Trigonal TaSn3S8 from first principles

The starting structure is that of SnS2 (P-3m1), with 1/4 of the Sn replaced by Ta in one ordered arrangement.

Structure relaxed by r2SCAN+D3(BJ) in the program VASP. Also run on that structure: the hybrid HSE06+D3(BJ) (VASP). Relaxed separately: rev-vdW-DF2 (Quantum ESPRESSO).

Computing times, on virtual CPUs of a shared Intel Xeon server
Method | k-points | One run
r2SCAN+D3(BJ) (VASP) | 10×10×1 | not given
r2SCAN+D3(BJ) (GPAW) | 10×10×1 | 2.9 min on 8 CPUs
rev-vdW-DF2 (Quantum ESPRESSO) | 10×10×1 | not given
MS2 (VASP) | 10×10×1 | not given
OFR2 (VASP) | 10×10×1 | not given
HSE06+D3(BJ) (VASP) | 10×10×1 | not given
One run is the wall time to compute the 12-atom cell from scratch, at fixed geometry with those k-points, plus any analysis of its bands, orbitals and charges, which differs between methods. HSE06+D3(BJ) (VASP) takes its exact exchange from every second k-point along each axis.

The formation energy's elemental references include the S8 molecule. HSE06+D3(BJ) tends to make a metal's bands too wide and its moments too large, so a GGA is often nearer to measurement. The density of states is a broadened average over interpolated bands, and can be 20% or more from the value at the Fermi level itself.

Property | Method and value
Formation energy (eV/atom) | r2SCAN+D3(BJ) gives −0.716, rev-vdW-DF2 gives −0.641
Volume per atom (Å³) | r2SCAN+D3(BJ) gives 22.04, rev-vdW-DF2 gives 22.09
Density of states within 0.4 eV of E_F (states/eV per atom) | r2SCAN+D3(BJ) gives 0.17, HSE06+D3(BJ) gives 0.13, rev-vdW-DF2 gives 0.20

It has no band gap in r2SCAN+D3(BJ), and the states at the Fermi level are mainly Ta d. It has none in HSE06+D3(BJ) either.

data_TaSn3S8
_symmetry_space_group_name_H-M 'P-3m1'
_symmetry_Int_Tables_number 164
_cell_length_a 3.587
_cell_length_b 3.587
_cell_length_c 23.741
_cell_angle_alpha 90
_cell_angle_beta 90
_cell_angle_gamma 120
loop_
_atom_site_label
_atom_site_fract_x
_atom_site_fract_y
_atom_site_fract_z
S1 0.3333 0.6667 0.0598
S2 0.6667 0.3333 0.1833
S3 0.3333 0.6667 0.3086
S4 0.6667 0.3333 0.4374
Sn1 0 0 0.246
Sn2 0 0 0.5
Ta1 0 0 0